Relaxed structures: VCrPt4

A uniaxial stress strained VCrPt4 along [010]. Positive strain is tensile. Indices refer to the conventional cell of the ordered crystal (Pmmm). The atoms and the rest of the lattice relaxed, so that the only stress is the imposed one.

VCrPt4 (Pmmm), -3% uniaxial strain along [010], spin-polarized, relaxed in r2SCAN (doubtful):
{"group": "Pmmm", "cell": {"a": 2.791, "b": 3.657, "c": 8.552}, "sites": [["Cr", "1h", 0.5, 0.5, 0.5], ["Pt", "2q", 0, 0, 0.3402], ["Pt", "2t", 0.5, 0.5, 0.1575], ["V", "1a", 0, 0, 0]]}

VCrPt4 (Pmmm), -3% uniaxial strain along [010], spin-polarized, relaxed in PBEsol:
{"group": "Pmmm", "cell": {"a": 2.722, "b": 3.664, "c": 8.368}, "sites": [["Cr", "1h", 0.5, 0.5, 0.5], ["Pt", "2q", 0, 0, 0.3416], ["Pt", "2t", 0.5, 0.5, 0.1598], ["V", "1a", 0, 0, 0]]}

VCrPt4 (Pmmm), -3% uniaxial strain along [010], spin-polarized, relaxed in HSE06 (doubtful):
{"group": "Pmmm", "cell": {"a": 2.766, "b": 3.671, "c": 8.778}, "sites": [["Cr", "1h", 0.5, 0.5, 0.5], ["Pt", "2q", 0, 0, 0.3409], ["Pt", "2t", 0.5, 0.5, 0.1559], ["V", "1a", 0, 0, 0]]}

VCrPt4 (Pmmm), -1.5% uniaxial strain along [010], spin-polarized, relaxed in r2SCAN (doubtful):
{"group": "Pmmm", "cell": {"a": 2.781, "b": 3.713, "c": 8.468}, "sites": [["Cr", "1h", 0.5, 0.5, 0.5], ["Pt", "2q", 0, 0, 0.339], ["Pt", "2t", 0.5, 0.5, 0.1586], ["V", "1a", 0, 0, 0]]}

VCrPt4 (Pmmm), -1.5% uniaxial strain along [010], spin-polarized, relaxed in PBEsol:
{"group": "Pmmm", "cell": {"a": 2.709, "b": 3.721, "c": 8.302}, "sites": [["Cr", "1h", 0.5, 0.5, 0.5], ["Pt", "2q", 0, 0, 0.3407], ["Pt", "2t", 0.5, 0.5, 0.1607], ["V", "1a", 0, 0, 0]]}

VCrPt4 (Pmmm), -1.5% uniaxial strain along [010], spin-polarized, relaxed in HSE06 (doubtful):
{"group": "Pmmm", "cell": {"a": 2.773, "b": 3.728, "c": 8.563}, "sites": [["Cr", "1h", 0.5, 0.5, 0.5], ["Pt", "2q", 0, 0, 0.3373], ["Pt", "2t", 0.5, 0.5, 0.1563], ["V", "1a", 0, 0, 0]]}

VCrPt4 (Pmmm), +1.5% uniaxial strain along [010], spin-polarized, relaxed in r2SCAN (doubtful):
{"group": "Pmmm", "cell": {"a": 2.76, "b": 3.826, "c": 8.332}, "sites": [["Cr", "1h", 0.5, 0.5, 0.5], ["Pt", "2q", 0, 0, 0.3368], ["Pt", "2t", 0.5, 0.5, 0.1607], ["V", "1a", 0, 0, 0]]}

VCrPt4 (Pmmm), +1.5% uniaxial strain along [010], spin-polarized, relaxed in PBEsol:
{"group": "Pmmm", "cell": {"a": 2.685, "b": 3.834, "c": 8.181}, "sites": [["Cr", "1h", 0.5, 0.5, 0.5], ["Pt", "2q", 0, 0, 0.339], ["Pt", "2t", 0.5, 0.5, 0.1625], ["V", "1a", 0, 0, 0]]}

VCrPt4 (Pmmm), +1.5% uniaxial strain along [010], spin-polarized, relaxed in HSE06 (doubtful):
{"group": "Pmmm", "cell": {"a": 2.777, "b": 3.841, "c": 8.428}, "sites": [["Cr", "1h", 0.5, 0.5, 0.5], ["Pt", "2q", 0, 0, 0.3354], ["Pt", "2t", 0.5, 0.5, 0.1583], ["V", "1a", 0, 0, 0]]}

VCrPt4 (Pmmm), +3% uniaxial strain along [010], spin-polarized, relaxed in r2SCAN (doubtful):
{"group": "Pmmm", "cell": {"a": 2.751, "b": 3.883, "c": 8.274}, "sites": [["Cr", "1h", 0.5, 0.5, 0.5], ["Pt", "2q", 0, 0, 0.3357], ["Pt", "2t", 0.5, 0.5, 0.1617], ["V", "1a", 0, 0, 0]]}

VCrPt4 (Pmmm), +3% uniaxial strain along [010], spin-polarized, relaxed in PBEsol:
{"group": "Pmmm", "cell": {"a": 2.676, "b": 3.891, "c": 8.129}, "sites": [["Cr", "1h", 0.5, 0.5, 0.5], ["Pt", "2q", 0, 0, 0.338], ["Pt", "2t", 0.5, 0.5, 0.1634], ["V", "1a", 0, 0, 0]]}

VCrPt4 (Pmmm), +3% uniaxial strain along [010], spin-polarized, relaxed in HSE06 (doubtful):
{"group": "Pmmm", "cell": {"a": 2.769, "b": 3.898, "c": 8.363}, "sites": [["Cr", "1h", 0.5, 0.5, 0.5], ["Pt", "2q", 0, 0, 0.3346], ["Pt", "2t", 0.5, 0.5, 0.1592], ["V", "1a", 0, 0, 0]]}

VCrPt4 (Pmmm), +3% uniaxial strain along [010], other dimensions held, spin-polarized, relaxed in r2SCAN (doubtful):
{"group": "Pmmm", "cell": {"a": 2.77, "b": 3.883, "c": 8.393}, "sites": [["Cr", "1h", 0.5, 0.5, 0.5], ["Pt", "2q", 0, 0, 0.3363], ["Pt", "2t", 0.5, 0.5, 0.1606], ["V", "1a", 0, 0, 0]]}

VCrPt4 (Pmmm), +3% uniaxial strain along [010], other dimensions held, spin-polarized, relaxed in PBEsol:
{"group": "Pmmm", "cell": {"a": 2.696, "b": 3.891, "c": 8.239}, "sites": [["Cr", "1h", 0.5, 0.5, 0.5], ["Pt", "2q", 0, 0, 0.3384], ["Pt", "2t", 0.5, 0.5, 0.1625], ["V", "1a", 0, 0, 0]]}

VCrPt4 (Pmmm), +3% uniaxial strain along [010], other dimensions held, spin-polarized, relaxed in HSE06 (doubtful):
{"group": "Pmmm", "cell": {"a": 2.766, "b": 3.898, "c": 8.48}, "sites": [["Cr", "1h", 0.5, 0.5, 0.5], ["Pt", "2q", 0, 0, 0.3354], ["Pt", "2t", 0.5, 0.5, 0.1583], ["V", "1a", 0, 0, 0]]}
